Nb2CuGe (P4/mmm)

This crystal was modelled from Ti2CuSn (P4/mmm) by replacing Sn by Ge, then replacing Ti by Nb.

The geometry is from r2SCAN (our DFT code, 500 eV cutoff) under symmetry constraints. Single-point runs followed with RPA@r2SCAN (VASP). Values from the hybrid HSE06 (our DFT code) and PBEsol (our DFT code) follow a separate relaxation.

Computing times, on virtual CPUs of a shared AMD EPYC server
Method | k-points | One run
r2SCAN (our DFT code) | 9×9×10 | 26 s on 1 CPU
PBEsol (our DFT code) | 9×9×10 | 21 s on 1 CPU
r2SCAN+SOC (VASP) | 9×9×10 | not given
rSCAN (GPAW) | 9×9×10 | not given
HSE06 (our DFT code) | 7×7×8 | 40 s on 2 CPUs
HSEsol (our DFT code) | 7×7×8 | 42 s on 2 CPUs
RPA@r2SCAN (VASP) | n/a | not given
One run is the wall time to compute the 4-atom cell from scratch, at fixed geometry with those k-points, plus any analysis of its bands, orbitals and charges, which differs between methods. The RPA's time for a cell covers about twenty starts of its program, on the primitive cell and several k-meshes, which count as one run.

The RPA's numerical error is about 5 meV per atom in a crystal with a clear gap and 15 in one without, or at times three times that, so it doesn't resolve smaller differences. The Fermi velocity is from interpolated bands, which at times puts it 10 to 20% too low. HSE06 tends to make a metal's bands too wide and its moments too large, so a GGA is often nearer to measurement. The density of states is a broadened average over interpolated bands, and can be 20% or more from the value at the Fermi level itself.

Property | r2SCAN | HSE06 | PBEsol | RPA@r2SCAN
Formation energy (eV/atom) | −0.179 | −0.213 | −0.191 | −0.195
Volume per atom (Å³) | 15.57 | 15.53 | 15.24 | n/a
Bulk modulus (GPa) | n/a | 176 | 182 | n/a
Density of states at E_F (states/eV per atom) | 0.39 | 0.33 | 0.42 | n/a
Shear modulus (GPa) | n/a | 63 | 53 | n/a
Highest phonon at Γ (cm⁻¹) | 273 | 275 | 277 | n/a
Mean Fermi velocity (10⁵ m/s) | 5.6 | 6.3 | 5.3 | n/a

It has no band gap in r2SCAN, and the states at the Fermi level are mainly Nb d. It has none in HSE06 or HSEsol either.

At 0 K, r2SCAN finds no imaginary vibration at the zone centre, though the machine-learned potential MACE-MPA-0 finds it unstable, with imaginary vibration in a supercell of 32 atoms (down to 80i cm⁻¹).

data_Nb2CuGe
_symmetry_space_group_name_H-M 'P4/mmm'
_symmetry_Int_Tables_number 123
_cell_length_a 3.923
_cell_length_b 3.923
_cell_length_c 4.046
_cell_angle_alpha 90
_cell_angle_beta 90
_cell_angle_gamma 90
loop_
_atom_site_label
_atom_site_fract_x
_atom_site_fract_y
_atom_site_fract_z
Nb1 0 0.5 0.5
Cu1 0 0 0
Ge1 0.5 0.5 0